Cubic Ni2AlGe from first principles

This crystal was built from Ni2MnGa (Fm-3m) by replacing Ga by Ge, then replacing Mn by Al.

VASP relaxed the cell in PBE, with PBE PAW potentials (Al, Ni, Ge_d), a 500 eV cutoff, Gaussian smearing of 0.1 eV. A copy was also relaxed with the machine-learned potential PET-OMat-S.

Computing times, on virtual CPUs of a shared server
Method | k-points | One run
PBE (VASP) | 10×10×10 | not given
MS2 (GPAW) | 10×10×10 | 2.1 min on 2 CPUs
PET-OMat-S | n/a | under 1 s on 1 CPU
One run is the wall time to compute the 4-atom cell from scratch, at fixed geometry with those k-points, plus any analysis of its bands, orbitals and charges, which differs between methods.

The density of states is a broadened average over interpolated bands, and can be 20% or more from the value at the Fermi level itself. The properties listed below are for a state with no moment on Ni. The Fermi velocity is from interpolated bands, which at times puts it 10 to 20% too low.

The crystal is cubic (Fm-3m). Its primitive cell in fractional coordinates:
a, b, c = 4.122, 4.122, 4.122 Å; α, β, γ = 60°, 60°, 60°
Al 0.5 0.5 0.5
Ni 0.75 0.75 0.75
Ni 0.25 0.25 0.25
Ge 0 0 0

Property | PBE | PET-OMat-S
Formation energy (eV/atom) | −0.378 | −0.373
Volume per atom (Å³) | 12.38 | 12.24
Bulk modulus (GPa) | n/a | 150
Density of states at E_F (states/eV per atom) | 0.34 | n/a
Highest phonon at Γ (cm⁻¹) | 279 | 284
Mean Fermi velocity (10⁵ m/s) | 7.1 | n/a

It has no band gap in PBE, and the states at the Fermi level are mainly Ni d.

At 0 K, PBE finds no imaginary vibration at the zone centre.